Relaxed structures: ZrSnS2Te2

One point defect at a time was put into ZrSnS2Te2: Sn-on-Te antisite (site 1 of 3); Zr interstitial; Sn interstitial. The perfect cell has 24 atoms. Its lattice was held, and the atoms relaxed.

ZrSnS2Te2 (Cm), relaxed in r2SCAN (VASP):
{"group": "Cm", "cell": {"a": 13.681, "b": 7.933, "c": 7.82, "beta": 124.67}, "sites": [["S", "2a", 0.3727, 0.5, 0.5963], ["S", "2a", 0.3839, 0, 0.6209], ["S", "4b", 0.116, 0.2745, 0.6293], ["Sn", "4b", 0.3763, 0.2467, 0.3728], ["Te", "2a", 0.3747, 0.5, 0.1033], ["Te", "2a", 0.3919, 0, 0.1119], ["Te", "4b", 0.118, 0.2416, 0.1366], ["Zr", "2a", 0.1024, 0.5, 0.8466], ["Zr", "2a", 0.1535, 0.5, 0.4434]]}

ZrSnS2Te2 (Cm), relaxed in PBEsol (VASP):
{"group": "Cm", "cell": {"a": 13.52, "b": 7.596, "c": 7.747, "beta": 123.83}, "sites": [["S", "2a", 0.3715, 0.5, 0.6026], ["S", "2a", 0.3836, 0, 0.6279], ["S", "4b", 0.1154, 0.2646, 0.6316], ["Sn", "4b", 0.3771, 0.2468, 0.3744], ["Te", "2a", 0.3707, 0.5, 0.0799], ["Te", "2a", 0.4017, 0, 0.1029], ["Te", "4b", 0.1161, 0.2334, 0.1384], ["Zr", "2a", 0.1012, 0.5, 0.8473], ["Zr", "2a", 0.1542, 0.5, 0.4507]]}

A neutral Sn-on-Te antisite (site 1 of 3) in ZrSnS2Te2 (Cm), 24-atom cell, relaxed in r2SCAN (VASP):
24
Lattice="0 -7.9328 0 -6.84 -3.9664 -0.0585 2.1668 3.9664 -12.8435" pbc="T T T"
Zr -0.073 0.076 -11.887
S -1.242 -6.132 -10.602
S -1.24 -1.73 -10.589
S -4.916 -3.983 -10.488
S -4.965 -7.847 -10.386
Zr -2.708 0.085 -9.469
Sn 0.761 -1.894 -8.9
Sn 1.112 1.97 -8.907
Te -3.109 -1.95 -7.493
Te -3.285 -5.88 -7.445
Sn -0.716 0.877 -6.464
Te -0.119 -4.158 -6.297
Zr -4.092 -7.96 -5.527
S -1.943 -7.855 -4.353
S -5.22 -9.782 -4.099
S -5.276 -6.168 -4.101
S -2.497 -4.085 -3.822
Zr -0.059 -3.961 -3.182
Sn -3.279 -6.13 -2.449
Sn -3.708 -2.397 -2.182
Te -1.18 -1.9 -1.155
Te -0.64 -5.839 -0.883
Te -5.153 -8.181 -0.767
Te -4.765 -4.376 -0.606

A neutral Sn-on-Te antisite (site 1 of 3) in ZrSnS2Te2 (Cm), 24-atom cell, relaxed in PBEsol (VASP):
24
Lattice="0 -7.5962 0 -6.7594 -3.7981 -0.102 2.0596 3.7981 -12.8405" pbc="T T T"
Zr -0.11 0.076 -11.888
S -1.243 -5.779 -10.594
S -4.868 -3.844 -10.575
S -1.28 -1.707 -10.583
S -4.933 -7.502 -10.425
Zr -2.697 0.11 -9.48
Sn 1.047 1.862 -8.892
Sn 0.683 -1.809 -8.837
Te -3.085 -1.921 -7.51
Te -3.318 -5.555 -7.445
Sn -0.805 0.715 -6.515
Te -0.17 -3.955 -6.355
Zr -4.118 -7.65 -5.566
S -1.994 -7.626 -4.344
S -5.241 -5.825 -4.16
S -5.274 -9.43 -4.143
S -2.47 -3.843 -3.893
Zr -0.078 -3.764 -3.207
Sn -3.21 -5.902 -2.515
Sn -3.693 -2.254 -2.201
Te -1.143 -1.772 -1.151
Te -0.648 -5.674 -0.905
Te -5.17 -7.715 -0.811
Te -4.707 -4.225 -0.549

A neutral Zr interstitial in ZrSnS2Te2 (Cm), 24-atom cell, relaxed in r2SCAN (VASP):
25
Lattice="0 -7.9328 0 -6.84 -3.9664 -0.0585 2.1668 3.9664 -12.8435" pbc="T T T"
Zr -0.097 0.051 -12.018
Zr -3.556 -2.079 -11.938
S -4.771 -3.886 -10.691
S -1.344 -1.807 -10.709
S -4.559 -8.299 -10.402
S -1.019 -6.211 -10.394
Zr -2.382 -0.014 -9.161
Sn 0.904 -2.236 -8.803
Sn 1.094 1.729 -8.659
Te -3.461 -5.854 -7.462
Te -3.291 -2.052 -7.248
Te -0.228 -4.191 -7.098
Te -0.31 -0.214 -7.119
Zr -4.577 -7.803 -5.629
S -5.67 -9.694 -4.25
S -2.433 -7.939 -4.26
S -5.517 -6.143 -4
S -2.125 -4.211 -4.002
Sn -3.416 -2.097 -2.991
Zr 0.041 -3.995 -2.752
Sn -3.185 -6.142 -2.514
Te -4.582 -4.041 -0.902
Te -1.122 -1.891 -0.922
Te -4.597 -8.106 -0.808
Te -0.88 -6.001 -0.794

A neutral Zr interstitial in ZrSnS2Te2 (Cm), 24-atom cell, relaxed in PBEsol (VASP):
25
Lattice="0 -7.5962 0 -6.7594 -3.7981 -0.102 2.0596 3.7981 -12.8405" pbc="T T T"
Zr -3.577 -2.012 -11.952
Zr -0.173 0.032 -12.018
S -4.796 -3.833 -10.754
S -1.373 -1.822 -10.728
S -4.579 -7.877 -10.439
S -1.064 -5.869 -10.425
Zr -2.402 -0.007 -9.241
Sn 0.773 -2.135 -8.771
Sn 1.015 1.671 -8.693
Te -3.501 -5.549 -7.514
Te -3.273 -2.024 -7.305
Te -0.498 -0.155 -7.071
Te -0.346 -4.032 -6.962
Zr -4.587 -7.478 -5.638
S -2.397 -7.586 -4.384
S -5.601 -9.346 -4.272
S -2.021 -4.036 -4.092
S -5.469 -5.804 -4.033
Sn -3.314 -2.014 -3.055
Zr 0.057 -3.815 -2.732
Sn -3.158 -5.864 -2.558
Te -4.542 -3.804 -0.883
Te -1.096 -1.743 -0.906
Te -4.568 -7.838 -0.819
Te -0.855 -5.812 -0.799

A neutral Sn interstitial in ZrSnS2Te2 (Cm), 24-atom cell, relaxed in r2SCAN (VASP):
25
Lattice="0 -7.9328 0 -6.84 -3.9664 -0.0585 2.1668 3.9664 -12.8435" pbc="T T T"
Sn -3.561 -6.016 -11.935
Zr 0.037 -0.095 -11.804
S -1.225 -6.247 -10.502
S -4.666 -4.133 -10.494
S -4.508 -7.808 -10.263
S -0.931 -1.86 -10.29
Zr -2.288 -0.148 -9.034
Sn 1.201 -1.964 -8.595
Sn 1.05 1.93 -8.643
Te -3.33 -2.215 -7.24
Te -3.217 -6.025 -7.139
Te -0.146 -3.99 -7.052
Te -0.214 -0.044 -6.968
Zr -4.534 -8.165 -5.506
S -5.651 -6.233 -4.198
S -2.448 -7.971 -4.065
S -5.538 -9.795 -3.88
S -2.2 -3.834 -3.877
Sn -3.456 -5.918 -2.882
Zr 0 -3.985 -2.674
Sn -3.28 -1.895 -2.317
Te -1.176 -6.073 -0.853
Te -4.651 -7.784 -0.693
Te -4.508 -4.11 -0.715
Te -0.885 -1.98 -0.72

A neutral Sn interstitial in ZrSnS2Te2 (Cm), 24-atom cell, relaxed in PBEsol (VASP):
25
Lattice="0 -7.5962 0 -6.7594 -3.7981 -0.102 2.0596 3.7981 -12.8405" pbc="T T T"
Sn -3.591 -5.674 -11.93
Zr -0.071 -0.153 -11.825
S -1.238 -5.963 -10.46
S -4.771 -3.78 -10.477
S -4.552 -7.579 -10.266
S -0.995 -1.922 -10.326
Zr -2.334 -0.212 -9.099
Sn 1.108 -1.898 -8.605
Sn 0.942 1.832 -8.63
Te -3.365 -2.221 -7.253
Te -3.207 -5.744 -7.194
Te -0.258 -3.837 -6.936
Te -0.404 -0.085 -6.936
Zr -4.534 -7.827 -5.505
S -5.64 -5.911 -4.288
S -2.393 -7.633 -4.193
S -2.051 -3.563 -3.98
S -5.451 -9.463 -3.882
Sn -3.396 -5.57 -3.038
Zr 0.047 -3.828 -2.641
Sn -3.185 -1.787 -2.366
Te -1.169 -5.887 -0.899
Te -4.577 -7.335 -0.74
Te -4.461 -3.956 -0.705
Te -0.837 -1.851 -0.677
